Relaxed structures: NbSiC2

Shear strain was applied to NbSiC2 between [11-20] and [1-100]. The strain is the decrease of the right angle between them, in hundredths of a radian. Indices refer to the conventional cell of the ordered crystal (R3m). Only the atoms relaxed in the strained cells.

NbSiC2 (R3m), +1.8% shear strain between [11-20] and [1-100], relaxed in PBE (VASP):
4
Lattice="-1.5785 2.7628 0 -3.2069 -0.0289 0 1.5951 -0.9113 5.5691" pbc="T T T"
C 0.011 0 0.137
Si -1.592 0.911 0.673
C -1.596 0.912 2.629
Nb -3.204 1.823 3.523

NbSiC2 (R3m), +3.6% shear strain between [11-20] and [1-100], relaxed in PBE (VASP):
4
Lattice="-1.5535 2.7484 0 -3.2069 -0.0577 0 1.5868 -0.8969 5.5691" pbc="T T T"
C 0.022 -0.001 0.136
Si -1.58 0.896 0.674
C -1.589 0.898 2.628
Nb -3.2 1.795 3.523

NbSiC2 (R3m), +5.4% shear strain between [11-20] and [1-100], relaxed in PBE (VASP):
4
Lattice="-1.5285 2.734 0 -3.2069 -0.0866 0 1.5785 -0.8825 5.5691" pbc="T T T"
C -3.174 -0.09 0.136
Si -1.568 0.881 0.675
C -1.582 0.885 2.627
Nb -3.197 1.767 3.523
